Relaxed structures from a DFT study of Cr on Zn's site in ZnSe (F-43m)

They can include metastable forms and reference structures, such as a clean host or a free molecule. Learned potentials proposed many of the starting structures, and made any amorphous part.

A periodic cell (CrSe27Zn26, charge -2, net moment 6 μB), relaxed in DD-RSH-CAM:
54
Lattice="-8.4998 0 8.4998 0 8.4998 8.4998 -8.4998 8.4998 0" pbc="T T T"
Se -7.077 7.076 4.247
Se -9.916 9.916 4.247
Se -4.25 4.241 4.25
Zn -11.334 5.668 5.665
Zn -5.668 5.669 5.667
Zn -8.495 8.501 5.657
Zn -11.332 11.33 5.667
Se -7.078 4.244 7.079
Se -9.915 7.083 7.086
Se -4.246 7.075 7.078
Se -12.753 9.916 7.083
Se -7.08 9.916 7.081
Se -9.918 12.745 7.081
Cr -8.499 0.026 8.503
Zn -8.5 5.659 8.499
Zn -11.343 8.501 8.504
Zn -5.656 8.501 8.495
Zn -14.169 11.337 8.52
Zn -8.499 11.34 8.501
Zn -11.327 14.174 8.514
Se -9.92 4.245 9.921
Se -12.753 7.075 9.922
Se -7.085 7.083 9.915
Se -9.918 9.915 9.919
Se -4.245 9.915 9.918
Se -7.079 12.747 9.92
Se -12.746 12.754 9.916
Se -15.519 9.976 9.981
Se -9.965 15.526 9.968
Zn -11.333 5.669 11.332
Zn -5.665 5.67 11.334
Zn -14.165 8.521 11.334
Zn -8.504 8.501 11.343
Zn -16.979 11.337 11.33
Zn -11.338 11.343 11.34
Zn -5.668 11.329 11.331
Zn -8.514 14.172 11.329
Zn -11.325 16.984 11.325
Se -9.914 12.753 12.749
Se -9.921 7.075 12.753
Se -12.748 9.918 12.751
Se -7.081 9.915 12.753
Se -15.583 12.755 12.753
Se -12.749 15.585 12.75
Zn -11.332 8.521 14.167
Zn -14.159 11.344 14.161
Zn -8.52 11.334 14.17
Zn -16.985 14.174 14.172
Zn -14.175 16.983 14.174
Se -9.976 9.972 15.522
Se -15.534 15.527 15.534
Se -12.75 12.754 15.585
Zn -11.329 11.335 16.978
Zn -14.172 14.173 16.984

A periodic cell (CrSe27Zn26, net moment 4 μB), relaxed in HSE06:
54
Lattice="-8.4998 0 8.4998 0 8.4998 8.4998 -8.4998 8.4998 0" pbc="T T T"
Zn -2.819 0.019 2.828
Zn -5.662 2.832 2.843
Zn -8.477 5.662 2.849
Zn -5.665 8.508 2.847
Zn -0.009 2.862 2.856
Se -4.248 4.247 4.254
Se -7.076 7.079 4.264
Se -9.916 9.918 4.263
Zn -0.021 5.646 5.635
Zn -2.854 2.828 5.681
Zn -11.332 5.675 5.663
Zn -5.665 5.665 5.681
Zn -8.499 8.506 5.675
Se -7.086 4.239 7.085
Se -9.917 7.077 7.084
Se -4.245 7.082 7.082
Se -12.775 9.9 7.097
Se -7.08 9.917 7.085
Se -9.924 12.735 7.076
Zn -5.67 2.849 8.519
Zn -11.34 2.855 8.49
Zn -8.504 5.665 8.501
Zn -2.83 5.672 8.491
Cr -16.974 8.489 8.487
Zn -11.337 8.502 8.501
Zn -5.663 8.508 8.499
Zn -8.498 11.343 8.499
Zn -5.657 14.154 8.5
Se -9.923 4.248 9.918
Se -12.763 7.083 9.912
Se -7.083 7.079 9.908
Se -9.915 9.915 9.908
Se -4.244 9.918 9.912
Se -7.073 12.736 9.923
Se -12.736 12.758 9.913
Se -9.896 15.557 9.917
Se -15.561 9.962 9.981
Zn -11.343 5.674 11.325
Zn -5.667 5.673 11.323
Zn -8.502 8.505 11.324
Zn -11.336 11.336 11.326
Se -9.921 7.079 12.738
Se -12.746 9.916 12.746
Se -15.574 12.752 12.747
Se -9.922 12.757 12.733
Se -12.741 15.587 12.736
Se -7.091 9.908 12.753
Zn -11.337 8.509 14.153
Zn -5.68 8.489 14.167
Zn -14.166 11.335 14.161
Zn -8.511 11.356 14.15
Se -9.958 9.956 15.542
Se -12.749 12.749 15.571
Se -15.583 15.499 15.554

A periodic cell (CrSe27Zn26, net moment 4 μB), relaxed in DD-RSH-CAM:
54
Lattice="-8.4998 0 8.4998 0 8.4998 8.4998 -8.4998 8.4998 0" pbc="T T T"
Zn -2.823 0.017 2.833
Zn -5.664 2.836 2.839
Zn -5.663 8.502 2.849
Zn -0.013 2.859 2.858
Zn -8.48 5.662 2.852
Se -4.248 4.248 4.254
Se -7.076 7.078 4.266
Se -9.919 9.919 4.265
Zn -0.02 5.647 5.634
Zn -11.333 5.673 5.662
Zn -5.665 5.662 5.684
Zn -8.499 8.505 5.675
Zn -11.351 11.332 5.685
Se -7.086 4.236 7.086
Se -9.917 7.077 7.083
Se -4.245 7.082 7.083
Se -12.773 9.902 7.094
Se -7.08 9.918 7.085
Se -9.921 12.743 7.08
Zn -11.342 2.852 8.492
Zn -8.503 5.664 8.5
Zn -2.831 5.673 8.499
Zn -11.337 8.502 8.5
Zn -5.663 8.508 8.5
Zn -14.167 11.346 8.52
Zn -8.498 11.343 8.5
Zn -5.655 14.155 8.498
Se -9.922 4.246 9.916
Se -12.761 7.082 9.911
Se -7.082 7.079 9.907
Se -9.915 9.915 9.908
Se -4.245 9.919 9.915
Se -7.075 12.744 9.92
Se -12.738 12.757 9.912
Se -9.908 15.553 9.932
Se -15.553 9.968 9.986
Zn -11.343 5.67 11.325
Zn -5.666 5.672 11.325
Zn -8.5 8.505 11.324
Zn -11.336 11.336 11.326
Se -9.921 7.08 12.735
Se -12.746 9.915 12.746
Se -7.088 9.91 12.749
Se -15.576 12.75 12.745
Se -9.922 12.755 12.734
Se -12.741 15.586 12.736
Zn -8.507 11.355 14.146
Zn -11.34 8.504 14.15
Zn -5.673 8.49 14.161
Zn -14.166 11.335 14.162
Se -9.963 9.964 15.53
Se -15.571 15.501 15.54
Se -12.749 12.748 15.572
Cr -16.981 16.989 16.988
